Relaxed structures: CaIn2Te4

In CaIn2Te4, one Te atom in 16 (site 2 of 2) was replaced by Br or Bi. All runs used one cell of 28 atoms, in which the atoms and the lattice relaxed.

Br substituting for Te (site 2 of 2) in CaIn2Te4 (Cccm), 1 in 16, relaxed in r2SCAN:
28
Lattice="7.2816 -0.0404 0 0.0628 -11.4938 0 -3.6722 5.7671 -11.6128" pbc="T T T"
Te -1.755 -2.908 -9.415
Te 1.753 2.966 -9.428
Ca 3.664 -5.716 -8.688
Ca 0.011 0.024 -8.685
Te 1.841 -2.838 -7.962
Te -1.873 2.948 -7.995
In 0.003 -8.344 -5.837
Te 2.068 -6.458 -5.815
Te 5.241 -4.971 -5.786
In 0.027 -3.045 -5.806
In 3.612 -2.617 -5.776
Te -1.604 -0.691 -5.797
Te 1.569 0.797 -5.827
In 3.636 2.682 -5.807
Te 5.514 -8.606 -3.651
Te 1.799 -2.819 -3.618
Ca 3.683 -5.743 -2.928
Ca -0.008 0.051 -2.925
Te 1.917 -8.675 -2.198
Te 5.425 -2.801 -2.185
Te 5.891 -10.817 0
In 3.692 -9.044 0
In 0.152 -8.358 0
Te 5.306 -6.524 0
Te 2.233 -4.982 0
In 6.863 -4.011 0
In 3.684 -2.555 0
Br 1.757 -0.755 0

Br substituting for Te (site 2 of 2) in CaIn2Te4 (Cccm), 1 in 16, relaxed in PBEsol:
28
Lattice="7.1772 -0.0544 0 0.0854 -11.2413 0 -3.6313 5.6478 -11.3614" pbc="T T T"
Te 1.759 2.888 -9.154
Te -1.752 -2.815 -9.145
Ca 3.658 -5.617 -8.534
Ca 0.011 0.027 -8.493
Te 1.827 -2.788 -7.864
Te -1.83 2.859 -7.877
In 0.031 -8.169 -5.693
Te 2.077 -6.275 -5.707
Te 5.183 -4.941 -5.676
In 0.05 -2.991 -5.687
In 3.577 -2.575 -5.668
Te -1.554 -0.627 -5.654
Te 1.551 0.707 -5.685
In 3.596 2.603 -5.674
Te 5.458 -8.436 -3.498
Te 1.802 -2.789 -3.485
Ca 3.642 -5.621 -2.869
Ca 0.027 0.031 -2.827
Te 1.879 -8.463 -2.217
Te 5.39 -2.76 -2.207
Te 5.761 -10.662 0
In 3.606 -8.859 0
In 0.132 -8.18 0
Te 5.207 -6.348 0
Te 2.228 -4.876 0
In 6.81 -3.867 0
In 3.665 -2.401 0
Br 1.572 -0.715 0

Bi substituting for Te (site 2 of 2) in CaIn2Te4 (Cccm), 1 in 16, spin-polarized, relaxed in r2SCAN:
28
Lattice="7.2528 -0.0338 0 0.0537 -11.6139 0 -3.6533 5.8238 -11.6245" pbc="T T T"
Te -1.784 -3.01 -9.453
Te 1.866 2.779 -9.453
Ca 0.061 0.002 -8.803
Ca 3.437 -5.804 -8.582
Te -1.851 3.047 -8.022
Te 1.801 -2.901 -7.945
In -0.01 -8.438 -5.851
Te -1.622 -0.711 -5.904
Te 1.545 0.815 -5.865
In 3.604 2.715 -5.855
Te 5.198 -5.008 -5.76
In 0.005 -3.075 -5.769
In 3.59 -2.648 -5.774
Te 2.032 -6.535 -5.72
Te 5.455 -8.724 -3.68
Te 1.803 -2.777 -3.603
Ca -0.216 0.019 -3.042
Ca 3.714 -5.822 -2.821
Te 1.869 -8.833 -2.172
Te 5.519 -3.045 -2.172
Te 5.755 -10.943 0
In 3.674 -9.047 0
In 0.103 -8.519 0
Te 5.28 -6.683 0
Te 2.069 -5.148 0
In 0.118 -3.072 0
In 3.723 -2.762 0
Bi 1.769 -0.667 0

Bi substituting for Te (site 2 of 2) in CaIn2Te4 (Cccm), 1 in 16, spin-polarized, relaxed in PBEsol:
28
Lattice="7.1561 -0.0203 0 0.0328 -11.309 0 -3.5944 5.6646 -11.3815" pbc="T T T"
Te -1.766 -2.937 -9.193
Te 1.842 2.708 -9.195
Ca 0.034 0.002 -8.598
Ca 3.398 -5.675 -8.432
Te -1.809 2.939 -7.917
Te 1.771 -2.818 -7.85
Te -1.591 -0.644 -5.781
In -0.028 -8.213 -5.717
Te 5.116 -4.942 -5.657
In 0.012 -3.023 -5.651
In 3.534 -2.569 -5.664
Te 1.521 0.723 -5.724
In 3.574 2.621 -5.73
Te 2.004 -6.309 -5.6
Te 5.366 -8.483 -3.532
Te 1.786 -2.726 -3.465
Ca -0.196 -0.01 -2.95
Ca 3.628 -5.663 -2.783
Te 1.828 -8.602 -2.188
Te 5.437 -2.956 -2.187
Te 5.675 -10.694 0
In 3.614 -8.788 0
In 0.091 -8.259 0
Te 5.18 -6.412 0
Te 2.02 -5.059 0
In 0.109 -2.957 0
In 3.657 -2.659 0
Bi 1.734 -0.537 0
